Relaxed structures: Si5GeN8

In Si5GeN8, one N atom in 16 (site 2 of 8) was replaced by C or O. All runs used one cell of 28 atoms, in which the atoms and the lattice relaxed.

Si5GeN8 (Pm), relaxed in PBE (GPAW):
{"group": "Pm", "cell": {"a": 7.742, "b": 2.965, "c": 7.77, "beta": 119.78}, "sites": [["Ge", "1a", 0.2306, 0, 0.8265], ["N", "1a", 0.3346, 0, 0.3047], ["N", "1a", 0.3375, 0, 0.6602], ["N", "1a", 0.7, 0, 0.03], ["N", "1a", 0.9573, 0, 0.6582], ["N", "1b", 0.0306, 0.5, 0.3276], ["N", "1b", 0.3013, 0.5, 0.9831], ["N", "1b", 0.6662, 0.5, 0.3318], ["N", "1b", 0.6723, 0.5, 0.7027], ["Si", "1a", 0.1746, 0, 0.404], ["Si", "1a", 0.5969, 0, 0.7693], ["Si", "1b", 0.4096, 0.5, 0.2386], ["Si", "1b", 0.7685, 0.5, 0.1741], ["Si", "1b", 0.8198, 0.5, 0.5892]]}

C substituting for N (site 2 of 8) in Si5GeN8 (Pm), 1 in 16, spin-polarized, relaxed in PBE (GPAW):
28
Lattice="-5.9204 0 0 0 -7.8118 -0.0046 0 3.8968 6.7943" pbc="T T T"
N -5.166 -5.383 0.197
N -2.235 -5.383 0.197
Si -0.74 -5.395 1.16
Si -3.7 -5.338 1.186
Si -3.7 -2.272 1.604
Si -0.74 -2.217 1.57
N -5.164 -1.408 2.043
N -2.236 -1.408 2.043
C -0.74 -3.913 2.25
N -0.74 0.984 2.21
N -3.7 -3.912 2.254
N -3.7 1.051 2.252
Si -5.175 0.198 2.748
Si -2.225 0.198 2.748
Si -3.7 -4.093 4.011
Si -0.74 -4.088 4.069
N -5.166 -4.896 4.502
N -2.235 -4.896 4.502
N -5.182 -0.066 4.483
N -2.219 -0.066 4.483
N -3.7 -2.495 4.746
N -0.74 -2.5 4.825
Si -5.176 -1.656 5.229
Si -2.225 -1.656 5.229
Ge -5.174 1.416 5.6
Ge -2.226 1.416 5.6
N -0.74 1.548 6.636
N -3.7 1.422 6.677

O substituting for N (site 2 of 8) in Si5GeN8 (Pm), 1 in 16, relaxed in PBE (GPAW):
28
Lattice="-5.9508 0 0 0 -7.7752 -0.0206 0 3.8925 6.8055" pbc="T T T"
N -5.2 -5.333 0.201
N -2.238 -5.333 0.201
Si -0.744 -5.37 1.116
Si -3.719 -5.306 1.187
Si -3.719 -2.263 1.588
Si -0.744 -2.201 1.581
N -5.208 -1.422 2.069
N -2.231 -1.422 2.069
N -3.719 -3.885 2.235
O -0.744 -3.885 2.237
N -3.719 1.027 2.239
N -0.744 1.036 2.235
Si -5.205 0.203 2.763
Si -2.234 0.203 2.763
Si -3.719 -4.042 3.983
Si -0.744 -4.045 4.053
N -5.214 -4.85 4.421
N -2.224 -4.85 4.421
N -5.212 -0.062 4.484
N -2.227 -0.062 4.484
N -3.719 -2.482 4.785
N -0.744 -2.474 4.795
Si -5.202 -1.635 5.23
Si -2.236 -1.635 5.23
Ge -5.207 1.429 5.614
Ge -2.231 1.429 5.614
N -0.744 1.403 6.705
N -3.719 1.47 6.685
